Relaxed structures: Pb3SSeTe

In Pb3SSeTe, one Pb atom in 12 (next to 3 S and 3 Te) was replaced by Al, Ga or In. All runs used one cell of 24 atoms, in which the atoms and the lattice relaxed.

Pb3SSeTe (P3m1), relaxed in r2SCAN+rVV10 (our DFT code):
{"group": "P3m1", "cell": {"a": 4.378, "c": 10.71}, "sites": [["Pb", "1a", 0, 0, 0.6888], ["Pb", "1b", "1/3", "2/3", 0.9912], ["Pb", "1c", "2/3", "1/3", 0.3185], ["S", "1c", "2/3", "1/3", 0.8406], ["Se", "1a", 0, 0, 0.1563], ["Te", "1b", "1/3", "2/3", 0.5045]]}

Al substituting for Pb (next to 3 S and 3 Te) in Pb3SSeTe (P3m1), 1 in 12, spin-polarized, relaxed in r2SCAN (our DFT code):
{"group": "P3m1", "cell": {"a": 8.81, "c": 10.666}, "sites": [["Al", "1a", 0, 0, 0.2675], ["Pb", "1b", "1/3", "2/3", 0.6536], ["Pb", "1c", "2/3", "1/3", 0.9987], ["Pb", "3d", 0.0041, 0.5021, 0.314], ["Pb", "3d", 0.1662, 0.3323, 0.0092], ["Pb", "3d", 0.3332, 0.1666, 0.6808], ["S", "1b", "1/3", "2/3", 0.1633], ["S", "3d", 0.2778, 0.1389, 0.181], ["Se", "1a", 0, 0, 0.8424], ["Se", "3d", 0.5068, 0.0137, 0.852], ["Te", "1c", "2/3", "1/3", 0.4952], ["Te", "3d", 0.1618, 0.3236, 0.4894]]}

Al substituting for Pb (next to 3 S and 3 Te) in Pb3SSeTe (P3m1), 1 in 12, spin-polarized, relaxed in PBEsol (VASP) (doubtful):
{"group": "P3m1", "cell": {"a": 8.663, "c": 10.503}, "sites": [["Al", "1a", 0, 0, 0.287], ["Pb", "1b", "1/3", "2/3", 0.6587], ["Pb", "1c", "2/3", "1/3", 0], ["Pb", "3d", 0.0018, 0.5009, 0.3106], ["Pb", "3d", 0.1651, 0.3302, 0.0112], ["Pb", "3d", 0.3332, 0.1666, 0.6806], ["S", "1b", "1/3", "2/3", 0.1601], ["S", "3d", 0.2793, 0.1396, 0.184], ["Se", "1a", 0, 0, 0.8415], ["Se", "3d", 0.5036, 0.0071, 0.849], ["Te", "1c", "2/3", "1/3", 0.4937], ["Te", "3d", 0.1572, 0.3144, 0.4842]]}

Al substituting for Pb (next to 3 S and 3 Te) in Pb3SSeTe (P3m1), 1 in 12, spin-polarized, relaxed in PBE (our DFT code):
{"group": "P3m1", "cell": {"a": 8.841, "c": 10.766}, "sites": [["Al", "1a", 0, 0, 0.2694], ["Pb", "1b", "1/3", "2/3", 0.6523], ["Pb", "1c", "2/3", "1/3", 0.9934], ["Pb", "3d", 0.0044, 0.5022, 0.316], ["Pb", "3d", 0.1665, 0.333, 0.0107], ["Pb", "3d", 0.3325, 0.1662, 0.6818], ["S", "1b", "1/3", "2/3", 0.1614], ["S", "3d", 0.2782, 0.1391, 0.1833], ["Se", "1a", 0, 0, 0.8419], ["Se", "3d", 0.5042, 0.0084, 0.8495], ["Te", "1c", "2/3", "1/3", 0.4948], ["Te", "3d", 0.1586, 0.3171, 0.4876]]}

Al substituting for Pb (next to 3 S and 3 Te) in Pb3SSeTe (P3m1), 1 in 12, spin-polarized, relaxed in r2SCAN+rVV10 (our DFT code):
{"group": "P3m1", "cell": {"a": 8.747, "c": 10.568}, "sites": [["Al", "1a", 0, 0, 0.2746], ["Pb", "1b", "1/3", "2/3", 0.6551], ["Pb", "1c", "2/3", "1/3", 0.0016], ["Pb", "3d", 0.0025, 0.5012, 0.3115], ["Pb", "3d", 0.166, 0.3319, 0.0092], ["Pb", "3d", 0.3331, 0.1665, 0.6803], ["S", "1b", "1/3", "2/3", 0.1627], ["S", "3d", 0.2785, 0.1392, 0.1821], ["Se", "1a", 0, 0, 0.8425], ["Se", "3d", 0.5062, 0.0124, 0.8519], ["Te", "1c", "2/3", "1/3", 0.4949], ["Te", "3d", 0.1607, 0.3214, 0.4879]]}

Ga substituting for Pb (next to 3 S and 3 Te) in Pb3SSeTe (P3m1), 1 in 12, relaxed in r2SCAN (our DFT code):
{"group": "P3m1", "cell": {"a": 8.785, "c": 10.694}, "sites": [["Ga", "1a", 0, 0, 0.2776], ["Pb", "1b", "1/3", "2/3", 0.6559], ["Pb", "1c", "2/3", "1/3", 0.0022], ["Pb", "3d", 0.003, 0.5015, 0.3129], ["Pb", "3d", 0.1656, 0.3311, 0.0093], ["Pb", "3d", 0.3339, 0.1669, 0.6808], ["S", "1b", "1/3", "2/3", 0.1635], ["S", "3d", 0.2883, 0.1442, 0.176], ["Se", "1a", 0, 0, 0.8426], ["Se", "3d", 0.5064, 0.0128, 0.851], ["Te", "1c", "2/3", "1/3", 0.4955], ["Te", "3d", 0.1625, 0.3249, 0.4909]]}

Ga substituting for Pb (next to 3 S and 3 Te) in Pb3SSeTe (P3m1), 1 in 12, relaxed in PBEsol (VASP):
{"group": "P3m1", "cell": {"a": 8.644, "c": 10.554}, "sites": [["Ga", "1a", 0, 0, 0.2875], ["Pb", "1b", "1/3", "2/3", 0.6572], ["Pb", "1c", "2/3", "1/3", 0.0067], ["Pb", "3d", 0.0005, 0.5003, 0.3105], ["Pb", "3d", 0.166, 0.332, 0.0096], ["Pb", "3d", 0.3333, 0.1666, 0.6809], ["S", "1b", "1/3", "2/3", 0.163], ["S", "3d", 0.2941, 0.1471, 0.176], ["Se", "1a", 0, 0, 0.8439], ["Se", "3d", 0.5039, 0.0079, 0.8498], ["Te", "1c", "2/3", "1/3", 0.496], ["Te", "3d", 0.1596, 0.3192, 0.4884]]}

Ga substituting for Pb (next to 3 S and 3 Te) in Pb3SSeTe (P3m1), 1 in 12, relaxed in PBE (our DFT code):
{"group": "P3m1", "cell": {"a": 8.818, "c": 10.796}, "sites": [["Ga", "1a", 0, 0, 0.2791], ["Pb", "1b", "1/3", "2/3", 0.6553], ["Pb", "1c", "2/3", "1/3", 0.0007], ["Pb", "3d", 0.0027, 0.5014, 0.3135], ["Pb", "3d", 0.1659, 0.3317, 0.0096], ["Pb", "3d", 0.3336, 0.1668, 0.6811], ["S", "1b", "1/3", "2/3", 0.1639], ["S", "3d", 0.2931, 0.1466, 0.1754], ["Se", "1a", 0, 0, 0.8433], ["Se", "3d", 0.5047, 0.0095, 0.8499], ["Te", "1c", "2/3", "1/3", 0.4963], ["Te", "3d", 0.1613, 0.3227, 0.4911]]}

Ga substituting for Pb (next to 3 S and 3 Te) in Pb3SSeTe (P3m1), 1 in 12, relaxed in r2SCAN+rVV10 (our DFT code):
{"group": "P3m1", "cell": {"a": 8.724, "c": 10.604}, "sites": [["Ga", "1a", 0, 0, 0.2825], ["Pb", "1b", "1/3", "2/3", 0.6575], ["Pb", "1c", "2/3", "1/3", 0.0053], ["Pb", "3d", 0.0017, 0.5009, 0.3112], ["Pb", "3d", 0.1657, 0.3315, 0.0091], ["Pb", "3d", 0.3336, 0.1668, 0.6805], ["S", "1b", "1/3", "2/3", 0.1628], ["S", "3d", 0.2896, 0.1448, 0.1763], ["Se", "1a", 0, 0, 0.8428], ["Se", "3d", 0.5058, 0.0117, 0.8509], ["Te", "1c", "2/3", "1/3", 0.4953], ["Te", "3d", 0.1616, 0.3233, 0.4899]]}

In substituting for Pb (next to 3 S and 3 Te) in Pb3SSeTe (P3m1), 1 in 12, relaxed in r2SCAN (our DFT code):
{"group": "P3m1", "cell": {"a": 8.784, "c": 10.731}, "sites": [["In", "1a", 0, 0, 0.3018], ["Pb", "1b", "1/3", "2/3", 0.6666], ["Pb", "1c", "2/3", "1/3", 0.0042], ["Pb", "3d", 0.0008, 0.5004, 0.3112], ["Pb", "3d", 0.1657, 0.3315, 0.0094], ["Pb", "3d", 0.3344, 0.1672, 0.6818], ["S", "1b", "1/3", "2/3", 0.1611], ["S", "3d", 0.3086, 0.1543, 0.1681], ["Se", "1a", 0, 0, 0.8426], ["Se", "3d", 0.5037, 0.0073, 0.8471], ["Te", "1c", "2/3", "1/3", 0.495], ["Te", "3d", 0.1637, 0.3275, 0.492]]}

In substituting for Pb (next to 3 S and 3 Te) in Pb3SSeTe (P3m1), 1 in 12, relaxed in PBEsol (VASP):
{"group": "P3m1", "cell": {"a": 8.659, "c": 10.611}, "sites": [["In", "1a", 0, 0, 0.3031], ["Pb", "1b", "1/3", "2/3", 0.6699], ["Pb", "1c", "2/3", "1/3", 0.0088], ["Pb", "3d", 0.0003, 0.5002, 0.3104], ["Pb", "3d", 0.1664, 0.3328, 0.0089], ["Pb", "3d", 0.3341, 0.167, 0.6818], ["S", "1b", "1/3", "2/3", 0.1614], ["S", "3d", 0.3148, 0.1574, 0.1667], ["Se", "1a", 0, 0, 0.8439], ["Se", "3d", 0.5019, 0.0037, 0.8465], ["Te", "1c", "2/3", "1/3", 0.4958], ["Te", "3d", 0.1627, 0.3255, 0.4915]]}

In substituting for Pb (next to 3 S and 3 Te) in Pb3SSeTe (P3m1), 1 in 12, relaxed in PBE (our DFT code):
{"group": "P3m1", "cell": {"a": 8.824, "c": 10.827}, "sites": [["In", "1a", 0, 0, 0.3015], ["Pb", "1b", "1/3", "2/3", 0.6675], ["Pb", "1c", "2/3", "1/3", 0.0049], ["Pb", "3d", 0.0007, 0.5004, 0.3118], ["Pb", "3d", 0.1662, 0.3323, 0.0092], ["Pb", "3d", 0.3342, 0.1671, 0.6819], ["S", "1b", "1/3", "2/3", 0.1615], ["S", "3d", 0.3147, 0.1574, 0.1667], ["Se", "1a", 0, 0, 0.8432], ["Se", "3d", 0.5022, 0.0045, 0.8463], ["Te", "1c", "2/3", "1/3", 0.4958], ["Te", "3d", 0.1633, 0.3267, 0.4926]]}

In substituting for Pb (next to 3 S and 3 Te) in Pb3SSeTe (P3m1), 1 in 12, relaxed in r2SCAN+rVV10 (our DFT code):
{"group": "P3m1", "cell": {"a": 8.728, "c": 10.658}, "sites": [["In", "1a", 0, 0, 0.3033], ["Pb", "1b", "1/3", "2/3", 0.6688], ["Pb", "1c", "2/3", "1/3", 0.0072], ["Pb", "3d", 0.0004, 0.5002, 0.3104], ["Pb", "3d", 0.166, 0.3321, 0.0088], ["Pb", "3d", 0.3342, 0.1671, 0.6815], ["S", "1b", "1/3", "2/3", 0.1607], ["S", "3d", 0.3102, 0.1551, 0.1679], ["Se", "1a", 0, 0, 0.8428], ["Se", "3d", 0.5031, 0.0063, 0.8472], ["Te", "1c", "2/3", "1/3", 0.4949], ["Te", "3d", 0.1634, 0.3268, 0.4917]]}
